Relaxed structures: SnGe3

A uniaxial stress strained SnGe3 along [0001]. Positive strain is tensile. Indices refer to the conventional cell of the ordered crystal (R3m). On the cubic axes of the simpler crystal in which Ge and Sn aren't told apart, [0001] is of the type <111>. The atoms and the rest of the lattice relaxed, so that the only stress is the imposed one.

SnGe3 (R3m), -2% uniaxial strain along [0001], relaxed in PBEsol (GPAW):
{"group": "R3m", "cell": {"a": 4.191, "c": 20.084}, "sites": [["Ge", "3a", 0, 0, 0.005], ["Ge", "3a", 0, 0, 0.3745], ["Ge", "3a", 0, 0, 0.4958], ["Sn", "3a", 0, 0, 0.8747]]}

SnGe3 (R3m), -1% uniaxial strain along [0001], relaxed in PBEsol (GPAW):
{"group": "R3m", "cell": {"a": 4.182, "c": 20.289}, "sites": [["Ge", "3a", 0, 0, 0.0047], ["Ge", "3a", 0, 0, 0.3748], ["Ge", "3a", 0, 0, 0.4955], ["Sn", "3a", 0, 0, 0.875]]}

SnGe3 (R3m), +1% uniaxial strain along [0001], relaxed in PBEsol (GPAW):
{"group": "R3m", "cell": {"a": 4.166, "c": 20.699}, "sites": [["Ge", "3a", 0, 0, 0.5052], ["Ge", "3a", 0, 0, 0.6247], ["Ge", "3a", 0, 0, 0.9958], ["Sn", "3a", 0, 0, 0.1244]]}

SnGe3 (R3m), +2% uniaxial strain along [0001], relaxed in PBEsol (GPAW):
{"group": "R3m", "cell": {"a": 4.159, "c": 20.904}, "sites": [["Ge", "3a", 0, 0, 0.004], ["Ge", "3a", 0, 0, 0.3756], ["Ge", "3a", 0, 0, 0.4945], ["Sn", "3a", 0, 0, 0.8759]]}

SnGe3 (R3m), +2% uniaxial strain along [0001], other dimensions held, relaxed in PBEsol (GPAW):
{"group": "R3m", "cell": {"a": 4.174, "c": 20.904}, "sites": [["Ge", "3a", 0, 0, 0.0041], ["Ge", "3a", 0, 0, 0.3756], ["Ge", "3a", 0, 0, 0.4946], ["Sn", "3a", 0, 0, 0.8758]]}
